GaKO2 (P63/mmc)

This crystal was built from SmAgO2 (P63/mmc) by replacing Ag by K, then replacing Sm by Ga.

The geometry is from PBEsol (VASP, 520 eV cutoff) under symmetry constraints. Single-point runs followed with SCAN (VASP). Values from the machine-learned potential SevenNet-0 follow a separate relaxation.

Computing times, on virtual CPUs of a shared server
Method | k-points | One run
PBEsol (VASP) | 9×9×2 | 68 s on 1 CPU
SCAN (VASP) | 9×9×2 | 3.6 min on 1 CPU
SevenNet-0 | n/a | under 1 s on 1 CPU
One run is the wall time to compute the 8-atom cell from scratch, at fixed geometry with those k-points, plus any analysis of its bands, orbitals and charges, which differs between methods.

A machine-learned potential finds that this structure, once disturbed, distorts and gains at least 293 meV per atom.

The crystal is hexagonal (P63/mmc). Its primitive cell in extended XYZ format, in Å:
8
Lattice="3.0695 0 0 -1.5348 2.6583 0 0 0 13.5207" pbc="T T T"
O 0 1.772 1.015
O 0 1.772 5.746
O 1.535 0.886 7.775
O 1.535 0.886 12.506
K 0 1.772 3.38
K 1.535 0.886 10.141
Ga 0 0 0
Ga 0 0 6.76

Ga has 6 O at 2.04 Å.

At 0 K, SevenNet-0 finds it unstable, with imaginary vibration at the zone centre (down to 125i cm⁻¹).

Property | PBEsol | SevenNet-0 | SCAN
Band gap (eV) | 0.94 | n/a | 1.48
Formation energy (eV/atom) | −1.474 | −1.429 | n/a
Volume per atom (Å³) | 13.79 | 14.56 | n/a
Harmonic-mean electron mass (m_e) | 0.332 | n/a | 0.377
Harmonic-mean hole mass (m_e) | 1.77 | n/a | 1.81

In PBEsol the gap is indirect; the valence edge is mainly O p; the conduction edge is mainly K s and K d.